Relaxed structures: MoVS2Se2

In MoVS2Se2, every Mo atom was replaced by W or Re. Each began in the structure of MoVS2Se2, and the atoms and the lattice relaxed within its symmetry.

WVS2Se2 (P-6m2), spin-polarized, relaxed in rev-vdW-DF2 (VASP):
{"group": "P-6m2", "cell": {"a": 3.229, "c": 12.582}, "sites": [["S", "2g", 0, 0, 0.1237], ["Se", "2h", "1/3", "2/3", 0.3711], ["V", "1b", 0, 0, 0.5], ["W", "1c", "1/3", "2/3", 0]]}

ReVS2Se2 (P-6m2), spin-polarized, unstable to distortion according to a learned potential, relaxed in rev-vdW-DF2 (VASP):
{"group": "P-6m2", "cell": {"a": 3.281, "c": 12.136}, "sites": [["Re", "1c", "1/3", "2/3", 0], ["S", "2g", 0, 0, 0.1219], ["Se", "2h", "1/3", "2/3", 0.3683], ["V", "1b", 0, 0, 0.5]]}
